Crystal record: LiYC (F-43m)

This crystal was built from LiScC (F-43m) by replacing Sc by Y.

How was it computed?
Structure relaxed by r2SCAN in the program VASP. Also run on that structure: G0W0@r2SCAN (VASP).

Computing times, on virtual CPUs of a shared Intel Xeon server
Method | k-points | One run
r2SCAN (VASP) | 10×10×10 | not given
SCAN (GPAW) | 10×10×10 | 96 s on 2 CPUs
TASK (GPAW) | 10×10×10 | 27 s on 2 CPUs
DD-RSH-CAM (VASP) | 6×6×6 | not given
HSE06 (VASP) | 4×4×4 | not given
G0W0@r2SCAN (VASP) | 6×6×6 | not given
QSGW (VASP) | 4×4×4 | not given
RPA@r2SCAN (VASP) | n/a | not given
One run is the wall time to compute the 3-atom cell from scratch, at fixed geometry with those k-points, plus any analysis of its bands, orbitals and charges, which differs between methods. One run of DD-RSH-CAM (VASP) leaves out the run for its permittivity. Semilocal runs correct the energies, forces and stresses of HSE06 (VASP) for a coarse k-mesh, and a single run's time leaves them out. The RPA's time for a cell covers about twenty starts of its program, on the primitive cell and several k-meshes, which count as one run.

The G0W0@r2SCAN gap is rough, as its basis and k-mesh aren't fully converged. The formation energy's elemental references include diamond-cubic C. For the thermal conductivity, force constants were fitted to randomly displaced supercells, with k-meshes of their own, for the phonons' Boltzmann equation with three-phonon, four-phonon and isotope scattering. The crystal is perfect, ordered and at its 0 K volume, and conduction and scattering by electrons are left out. With r2SCAN or PBEsol, half of about 90 measured crystals came within a fifth and nine in ten within a factor of 2, not counting the softest and most anharmonic, for which no value is given. Where no program gave Born charges under r2SCAN, PBEsol's were used, which in eleven tests changed a value by up to 4%.

What does the calculation predict?
Property | Method and value
Band gap (eV) | r2SCAN gives 1.06, G0W0@r2SCAN gives 1.30
Formation energy (eV/atom) | r2SCAN gives −0.309
Volume per atom (Å³) | r2SCAN gives 15.24
Mean lattice thermal conductivity at 300 K (W/(m K)) | r2SCAN gives 32.4

In r2SCAN the gap is direct; the valence edge is mainly C p and Y p; the conduction edge is mainly Y d and Y p. QSGW tends to overestimate gaps. The self-consistent QSGW in the program VASP gives a band gap of 1.73 eV. PBEsol in the program GPAW disagrees on the formation energy, giving −0.164 eV/atom. Local-orbital PBEsol in the program PySCF disagrees on the band gap, giving 0.72 eV.

What is known of its stability?
At 0 K, PBEsol in the program GPAW finds no imaginary vibration at the zone centre. The RPA's numerical error is about 5 meV per atom in a crystal with a clear gap and 15 in one without, or at times three times that, so it doesn't resolve smaller differences. In RPA@r2SCAN (VASP), at the r2SCAN geometry, this crystal's formation energy from the elements is −0.286 eV/atom.

Where are the atoms?
The crystal is cubic (F-43m). Its primitive cell in extended XYZ format, in Å:
3
Lattice="0 2.8384 2.8384 2.8384 0 2.8384 2.8384 2.8384 0" pbc="T T T"
Li 0 0 0
C 4.258 4.258 4.258
Y 2.838 2.838 2.838